Computed properties of V10NbW (C2/m)

This crystal was derived from V5W (Cmmm) by replacing 50% of the W by Nb in an ordered pattern.

How was it computed?
The DFT code relaxed the cell in r2SCAN, with the DFT code's soft PAW datasets, plane waves to 500 eV, Gaussian smearing of 0.1 eV. A copy was also relaxed with the hybrid HSE06, PBEsol and the machine-learned potential PET-OMAD-S.

Computing times, on virtual CPUs of a shared AMD EPYC server
Method | k-points | One run
r2SCAN | 7×7×5 | 88 s on 1 CPU
PBEsol | 7×7×5 | 65 s on 1 CPU
r2SCAN+SOC | 7×7×5 | 86 s on 4 CPUs
HSE06 | 7×7×5 | 82 s on 8 CPUs
HISS | 7×7×5 | 88 s on 8 CPUs
PET-OMAD-S | n/a | under 1 s on 1 CPU
One run is the wall time to compute the 12-atom cell from scratch, at fixed geometry with those k-points, plus any analysis of its bands, orbitals and charges, which differs between methods.

r2SCAN: This metal's shear constants change too much with the k-mesh or smearing to give. HSE06 tends to make a metal's bands too wide and its moments too large, so a GGA is often nearer to measurement. The density of states is a broadened average over interpolated bands, and can be 20% or more from the value at the Fermi level itself.

Where are the atoms?
Monoclinic, C2/m (No. 12), with a = 8.547 Å, b = 6.062 Å, c = 6.780 Å, β = 108.4°
V 4e (1/4, 1/4, 0), 8j (0.086, 0.253, 0.343), 4i (0.165, 0, 0.658), 4i (0.336, 0, 0.343)
Nb 2a (0, 0, 0)
W 2b (0, 1/2, 0)

What is known of its stability?
At 0 K, PBEsol finds no imaginary vibration at the zone centre.

What does the calculation predict?
Property | r2SCAN | HSE06 | PBEsol | PET-OMAD-S
Formation energy (eV/atom) | 0.004 | 0.001 | 0.003 | 0.006
Volume per atom (Å³) | 13.89 | 13.71 | 13.57 | 13.56
Bulk modulus (GPa) | 199 | n/a | 204 | 171
Density of states within 0.4 eV of E_F (states/eV per atom) | 1.44 | 1.07 | 1.48 | n/a
Shear modulus (GPa) | n/a | n/a | 49 | 19
Debye temperature from elasticity (K) | n/a | n/a | 350 | 217

It has no band gap in r2SCAN, and the states at the Fermi level are mainly V d. It has none in HSE06 or HISS either.